Tetragonal Sr2Mg9Gd2Au7 from first principles

The starting structure is that of Sr4Au7Sn9 (P-4m2), with the Sr on one of its sites replaced by Gd, and Sn replaced by Mg.

VASP relaxed the atoms and the lattice in PBE+U, with PBE PAW potentials (Mg, Sr_sv, Gd, Au), a 520 eV cutoff, Gaussian smearing of 0.1 eV, U = 6 eV on Gd f and 6×6×1 k-points along the computed cell's own vectors. The spins are collinear and spin–orbit coupling is left out, so no moment has an orbital part. An atom's moment is the part within a sphere round it, so the atoms' moments needn't add up to the cell's. In a test, a search of spin orders like the one below ended with antiparallel spins for three in four known antiferromagnets, and with parallel ones for seven in eight ferromagnets.

Computing times, on virtual CPUs of a shared Intel Xeon server
Method | k-points | Work | Runs | Total CPU time
PBE+U (VASP) | 6×6×1 | 1 cell of 20 atoms, relaxed | 4 | 7.6 h
A total includes any relaxation, mostly from another method's geometry, and further runs for band edges, spin states, other properties or references, whose cells and meshes can differ.

A machine-learned potential finds that the relaxed structure, once disturbed, distorts and gains about 12 meV per atom or more. The PBE+U formation energy is against the pure elements, each relaxed by the same method, and has no fitted corrections. In a test on known compounds, such values lay typically 0.05 eV per atom from measured enthalpies, and over 0.18 in one case of ten. It doesn't show whether the crystal is stable against other compounds.

The crystal is tetragonal, P-4m2 (No. 115), with a = 4.516 Å, c = 23.273 Å. These and the sites are of the conventional cell, and the computed one has 20 atoms.

Element | Site | Position | Spin moment in PBE+U (μB)
Mg | 2g | 1/2, 0, 0.0755 | 0.01
Mg | 2g | 0, 1/2, 0.4404 | 0.01
Mg | 2f | 1/2, 1/2, 0.2647 | 0.00
Mg | 2e | 0, 0, 0.2646 | 0.00
Mg | 1b | 1/2, 1/2, 0 | 0.00
Sr | 2g | 0, 1/2, 0.1382 | 0.01
Gd | 2g | 1/2, 0, 0.3890 | 7.02
Au | 2g | 1/2, 0, 0.1925 | 0.01
Au | 2g | 0, 1/2, 0.3297 | 0.02
Au | 1c | 1/2, 1/2, 1/2 | 0.02
Au | 1a | 0, 0, 0 | 0.01
Au | 1d | 0, 0, 1/2 | 0.02

Net spin moment of the 20-atom cell: PBE+U gives 15.78 μB
Formation energy: PBE+U gives −0.500 eV/atom
Volume: PBE+U gives 23.73 Å³ per atom

In PBE+U the state given has parallel spins, and no gap or one of under 0.1 eV. Its spins started with sizes of 7 μB on Gd. The crystal was first relaxed from a start with parallel spins, and one other pattern of signs was then tried at that geometry. The first state is the one given. The other had antiparallel spins that cancel, and lay 26 meV per atom of Gd above it. An order that wasn't tried may lie lower. The relaxation kept the symmetry of the atoms and their starting spins. Any distortions of under 0.02 Å were then averaged out.